Relaxed structures: Sc2Se3

In Sc2Se3, one Sc atom in 16 (site 3 of 3) was replaced by Sn or Hf. All runs used one cell of 40 atoms, in which the atoms and the lattice relaxed.

Sc2Se3 (R-3), relaxed in r2SCAN+D3(BJ)-ATM:
{"group": "R-3", "cell": {"a": 6.653, "c": 18.983}, "sites": [["Sc", "3a", 0, 0, 0], ["Sc", "3b", 0, 0, 0.5], ["Sc", "6c", 0, 0, 0.1775], ["Se", "18f", 0.0073, 0.3498, 0.7525]]}

Sc2Se3 (R-3), relaxed in HSE06:
{"group": "R-3", "cell": {"a": 6.686, "c": 19.123}, "sites": [["Sc", "3a", 0, 0, 0], ["Sc", "3b", 0, 0, 0.5], ["Sc", "6c", 0, 0, 0.1779], ["Se", "18f", 0.0093, 0.6562, 0.7535]]}

Sc2Se3 (R-3), relaxed in HISS:
{"group": "R-3", "cell": {"a": 6.688, "c": 19.065}, "sites": [["Sc", "3a", 0, 0, 0], ["Sc", "3b", 0, 0, 0.5], ["Sc", "6c", 0, 0, 0.1787], ["Se", "18f", 0.0102, 0.3546, 0.7538]]}

Sn substituting for Sc (site 3 of 3) in Sc2Se3 (R-3), 1 in 16, spin-polarized, relaxed in r2SCAN:
{"group": "R3", "cell": {"a": 13.443, "c": 19.057}, "sites": [["Sc", "3a", 0, 0, 0.1763], ["Sc", "3a", 0, 0, 0.5005], ["Sc", "3a", 0, 0, 0.9972], ["Sc", "9b", 0.0001, 0.4998, 0.8219], ["Sc", "9b", 0.0015, 0.502, 0.0003], ["Sc", "9b", 0.003, 0.5008, 0.1789], ["Sc", "9b", 0.1682, 0.831, 0.8344], ["Se", "9b", 0.0047, 0.8387, 0.9141], ["Se", "9b", 0.0051, 0.3278, 0.2471], ["Se", "9b", 0.0054, 0.8307, 0.2468], ["Se", "9b", 0.0085, 0.1697, 0.4201], ["Se", "9b", 0.0099, 0.6715, 0.4206], ["Se", "9b", 0.1521, 0.4825, 0.4192], ["Se", "9b", 0.1612, 0.004, 0.0857], ["Se", "9b", 0.1714, 0.1608, 0.5807], ["Sn", "3a", 0, 0, 0.817]]}

Sn substituting for Sc (site 3 of 3) in Sc2Se3 (R-3), 1 in 16, spin-polarized, relaxed in PBEsol:
{"group": "R3", "cell": {"a": 13.257, "c": 18.871}, "sites": [["Sc", "3a", 0, 0, 0.174], ["Sc", "3a", 0, 0, 0.5008], ["Sc", "3a", 0, 0, 0.9963], ["Sc", "9b", 0.0003, 0.4996, 0.8236], ["Sc", "9b", 0.0019, 0.5027, 0.0005], ["Sc", "9b", 0.0038, 0.501, 0.1775], ["Sc", "9b", 0.1688, 0.8305, 0.8346], ["Se", "9b", 0.0041, 0.3282, 0.2485], ["Se", "9b", 0.0043, 0.8367, 0.9147], ["Se", "9b", 0.0044, 0.8321, 0.2481], ["Se", "9b", 0.0067, 0.168, 0.4189], ["Se", "9b", 0.008, 0.6701, 0.4197], ["Se", "9b", 0.1503, 0.4824, 0.4183], ["Se", "9b", 0.1625, 0.0036, 0.0841], ["Se", "9b", 0.17, 0.161, 0.5821], ["Sn", "3a", 0, 0, 0.8174]]}

Sn substituting for Sc (site 3 of 3) in Sc2Se3 (R-3), 1 in 16, spin-polarized, relaxed in r2SCAN+D3(BJ)-ATM:
{"group": "R3", "cell": {"a": 13.371, "c": 18.936}, "sites": [["Sc", "3a", 0, 0, 0.1757], ["Sc", "3a", 0, 0, 0.5004], ["Sc", "3a", 0, 0, 0.9968], ["Sc", "9b", 0.0002, 0.4997, 0.8222], ["Sc", "9b", 0.0015, 0.502, 0.0003], ["Sc", "9b", 0.0031, 0.5008, 0.1786], ["Sc", "9b", 0.1682, 0.8309, 0.8345], ["Se", "9b", 0.0044, 0.3279, 0.2478], ["Se", "9b", 0.0045, 0.8373, 0.9149], ["Se", "9b", 0.0048, 0.8311, 0.2475], ["Se", "9b", 0.0076, 0.1691, 0.4193], ["Se", "9b", 0.0089, 0.6708, 0.42], ["Se", "9b", 0.1524, 0.4837, 0.4186], ["Se", "9b", 0.1619, 0.0039, 0.0849], ["Se", "9b", 0.1706, 0.1608, 0.5814], ["Sn", "3a", 0, 0, 0.8173]]}

Sn substituting for Sc (site 3 of 3) in Sc2Se3 (R-3), 1 in 16, spin-polarized, relaxed in HSE06:
{"group": "R3", "cell": {"a": 13.436, "c": 19.082}, "sites": [["Sc", "3a", 0, 0, 0.1764], ["Sc", "3a", 0, 0, 0.5007], ["Sc", "3a", 0, 0, 0.9974], ["Sc", "9b", 0.0001, 0.4998, 0.8218], ["Sc", "9b", 0.0019, 0.5019, 0.0002], ["Sc", "9b", 0.0028, 0.5008, 0.179], ["Sc", "9b", 0.1681, 0.8312, 0.8343], ["Se", "9b", 0.0051, 0.8396, 0.9137], ["Se", "9b", 0.0054, 0.3273, 0.2467], ["Se", "9b", 0.0056, 0.8302, 0.2464], ["Se", "9b", 0.0093, 0.1699, 0.4205], ["Se", "9b", 0.0106, 0.6719, 0.421], ["Se", "9b", 0.1517, 0.4815, 0.4196], ["Se", "9b", 0.161, 0.0045, 0.0861], ["Se", "9b", 0.1719, 0.1605, 0.5804], ["Sn", "3a", 0, 0, 0.8168]]}

Sn substituting for Sc (site 3 of 3) in Sc2Se3 (R-3), 1 in 16, spin-polarized, relaxed in HISS:
{"group": "R3", "cell": {"a": 13.433, "c": 19.025}, "sites": [["Sc", "3a", 0, 0, 0.1773], ["Sc", "3a", 0, 0, 0.5007], ["Sc", "3a", 0, 0, 0.9975], ["Sc", "9b", 0.0002, 0.4998, 0.8209], ["Sc", "9b", 0.0019, 0.5018, 0.0001], ["Sc", "9b", 0.0024, 0.5007, 0.1798], ["Sc", "9b", 0.1678, 0.8313, 0.8343], ["Se", "9b", 0.0055, 0.8403, 0.9135], ["Se", "9b", 0.0057, 0.3271, 0.2463], ["Se", "9b", 0.006, 0.8297, 0.246], ["Se", "9b", 0.0102, 0.1705, 0.4208], ["Se", "9b", 0.0113, 0.6723, 0.4212], ["Se", "9b", 0.1525, 0.4818, 0.42], ["Se", "9b", 0.1607, 0.005, 0.0864], ["Se", "9b", 0.1723, 0.1602, 0.58], ["Sn", "3a", 0, 0, 0.8161]]}

Hf substituting for Sc (site 3 of 3) in Sc2Se3 (R-3), 1 in 16, spin-polarized, relaxed in r2SCAN (doubtful: the k-mesh, or the interpolation on it, may be too coarse):
{"group": "R3", "cell": {"a": 13.344, "c": 19.136}, "sites": [["Hf", "3a", 0, 0, 0.8266], ["Sc", "3a", 0, 0, 0.0018], ["Sc", "3a", 0, 0, 0.1763], ["Sc", "3a", 0, 0, 0.4996], ["Sc", "9b", 0.0009, 0.5016, 0.9992], ["Sc", "9b", 0.0015, 0.5009, 0.1765], ["Sc", "9b", 0.1667, 0.3336, 0.1563], ["Sc", "9b", 0.1672, 0.3346, 0.8333], ["Se", "9b", 0.0036, 0.8289, 0.2471], ["Se", "9b", 0.0039, 0.3413, 0.9138], ["Se", "9b", 0.0043, 0.8416, 0.9141], ["Se", "9b", 0.0084, 0.6704, 0.4195], ["Se", "9b", 0.0088, 0.1715, 0.4191], ["Se", "9b", 0.1638, 0.0046, 0.0861], ["Se", "9b", 0.1662, 0.4959, 0.4199], ["Se", "9b", 0.1704, 0.1622, 0.5804]]}

Hf substituting for Sc (site 3 of 3) in Sc2Se3 (R-3), 1 in 16, spin-polarized, relaxed in PBEsol (doubtful: the k-mesh, or the interpolation on it, may be too coarse):
{"group": "R3", "cell": {"a": 13.139, "c": 18.961}, "sites": [["Hf", "3a", 0, 0, 0.8281], ["Sc", "3a", 0, 0, 0.0017], ["Sc", "3a", 0, 0, 0.1745], ["Sc", "3a", 0, 0, 0.4998], ["Sc", "9b", 0.0011, 0.5014, 0.9993], ["Sc", "9b", 0.0013, 0.5008, 0.1747], ["Sc", "9b", 0.1668, 0.3337, 0.1581], ["Sc", "9b", 0.167, 0.3345, 0.8332], ["Se", "9b", 0.002, 0.8294, 0.2483], ["Se", "9b", 0.0026, 0.3299, 0.2483], ["Se", "9b", 0.0037, 0.8395, 0.9154], ["Se", "9b", 0.0065, 0.6689, 0.4183], ["Se", "9b", 0.0066, 0.1698, 0.418], ["Se", "9b", 0.1651, 0.004, 0.0848], ["Se", "9b", 0.1665, 0.4974, 0.4184], ["Se", "9b", 0.169, 0.1628, 0.5818]]}

Hf substituting for Sc (site 3 of 3) in Sc2Se3 (R-3), 1 in 16, spin-polarized, relaxed in r2SCAN+D3(BJ)-ATM (doubtful: the k-mesh, or the interpolation on it, may be too coarse):
{"group": "R3", "cell": {"a": 13.269, "c": 19.02}, "sites": [["Hf", "3a", 0, 0, 0.8266], ["Sc", "3a", 0, 0, 0.0017], ["Sc", "3a", 0, 0, 0.176], ["Sc", "3a", 0, 0, 0.4997], ["Sc", "9b", 0.001, 0.5015, 0.9993], ["Sc", "9b", 0.0015, 0.5009, 0.1762], ["Sc", "9b", 0.1667, 0.3336, 0.1567], ["Sc", "9b", 0.1672, 0.3346, 0.8333], ["Se", "9b", 0.0029, 0.829, 0.2478], ["Se", "9b", 0.0033, 0.3296, 0.2478], ["Se", "9b", 0.0041, 0.8408, 0.9146], ["Se", "9b", 0.0075, 0.6697, 0.4189], ["Se", "9b", 0.0078, 0.1707, 0.4185], ["Se", "9b", 0.1644, 0.0044, 0.0854], ["Se", "9b", 0.1661, 0.4965, 0.4191], ["Se", "9b", 0.1697, 0.1624, 0.5811]]}

Hf substituting for Sc (site 3 of 3) in Sc2Se3 (R-3), 1 in 16, spin-polarized, relaxed in HSE06:
{"group": "R3", "cell": {"a": 13.348, "c": 19.14}, "sites": [["Hf", "3a", 0, 0, 0.8317], ["Sc", "3a", 0, 0, 0.1745], ["Sc", "3a", 0, 0, 0.4993], ["Sc", "3a", 0, 0, 0.9987], ["Sc", "9b", 0, 0.5008, 0.9992], ["Sc", "9b", 0.0004, 0.5005, 0.1771], ["Sc", "9b", 0.0006, 0.4998, 0.822], ["Sc", "9b", 0.1669, 0.3344, 0.8329], ["Se", "9b", 0.0044, 0.3423, 0.9135], ["Se", "9b", 0.005, 0.8292, 0.2462], ["Se", "9b", 0.0055, 0.8395, 0.9149], ["Se", "9b", 0.0095, 0.671, 0.4197], ["Se", "9b", 0.0102, 0.1721, 0.4196], ["Se", "9b", 0.1643, 0.0056, 0.0862], ["Se", "9b", 0.1667, 0.4949, 0.4212], ["Se", "9b", 0.1709, 0.1611, 0.5795]]}

Hf substituting for Sc (site 3 of 3) in Sc2Se3 (R-3), 1 in 16, spin-polarized, relaxed in HISS:
{"group": "R3", "cell": {"a": 13.356, "c": 19.077}, "sites": [["Hf", "3a", 0, 0, 0.8321], ["Sc", "3a", 0, 0, 0.1751], ["Sc", "3a", 0, 0, 0.4991], ["Sc", "3a", 0, 0, 0.9978], ["Sc", "9b", 0.0007, 0.4997, 0.8211], ["Sc", "9b", 0.0007, 0.5007, 0.1779], ["Sc", "9b", 0.1661, 0.8324, 0.3326], ["Sc", "9b", 0.167, 0.3347, 0.8328], ["Se", "9b", 0.0046, 0.3429, 0.9132], ["Se", "9b", 0.0056, 0.829, 0.2458], ["Se", "9b", 0.0059, 0.8395, 0.9146], ["Se", "9b", 0.0101, 0.6715, 0.4199], ["Se", "9b", 0.011, 0.1726, 0.4198], ["Se", "9b", 0.164, 0.006, 0.0865], ["Se", "9b", 0.1666, 0.4943, 0.4219], ["Se", "9b", 0.1712, 0.1606, 0.5791]]}
